Relaxed structures: BaSe2Mo2O11

One point defect at a time was put into BaSe2Mo2O11: O vacancy (site 1 of 6); O vacancy (site 2 of 6). The perfect cell has 32 atoms. Its lattice was held, and the atoms relaxed.

BaSe2Mo2O11 (Cmc21), relaxed in r2SCAN (VASP):
{"group": "Cmc2_1", "cell": {"a": 15.892, "b": 7.976, "c": 7.834}, "sites": [["Ba", "4a", 0, 0.2275, 0.8285], ["Mo", "8b", 0.108, 0.266, 0.3405], ["O", "4a", 0, 0.1836, 0.4193], ["O", "8b", 0.0892, 0.2412, 0.1258], ["O", "8b", 0.0911, 0.4765, 0.3701], ["O", "8b", 0.1409, 0.227, 0.6034], ["O", "8b", 0.1427, 0.0064, 0.8414], ["O", "8b", 0.235, 0.2786, 0.3188], ["Se", "8b", 0.2088, 0.0842, 0.6898]]}

A neutral O vacancy (site 2 of 6) in BaSe2Mo2O11 (Cmc21), 32-atom cell, relaxed in r2SCAN (VASP):
{"group": "Cm", "cell": {"a": 7.976, "b": 15.892, "c": 7.834, "beta": 90.0}, "sites": [["Ba", "2a", 0.2395, 0, 0.1748], ["Ba", "2a", 0.2705, 0.5, 0.6622], ["Mo", "4b", 0.2206, 0.3833, 0.1612], ["Mo", "4b", 0.2638, 0.1086, 0.665], ["O", "2a", 0.1915, 0, 0.5779], ["O", "4b", 0.0053, 0.1352, 0.1764], ["O", "4b", 0.0218, 0.4117, 0.1003], ["O", "4b", 0.2213, 0.0875, 0.8758], ["O", "4b", 0.2266, 0.2589, 0.1642], ["O", "4b", 0.2368, 0.4116, 0.3722], ["O", "4b", 0.2427, 0.1436, 0.3989], ["O", "4b", 0.2738, 0.2363, 0.6956], ["O", "4b", 0.2939, 0.3689, 0.8981], ["O", "4b", 0.4765, 0.0942, 0.6514], ["O", "4b", 0.4952, 0.3541, 0.6451], ["Se", "4b", 0.0919, 0.2062, 0.3112], ["Se", "4b", 0.4212, 0.2936, 0.8096]]}
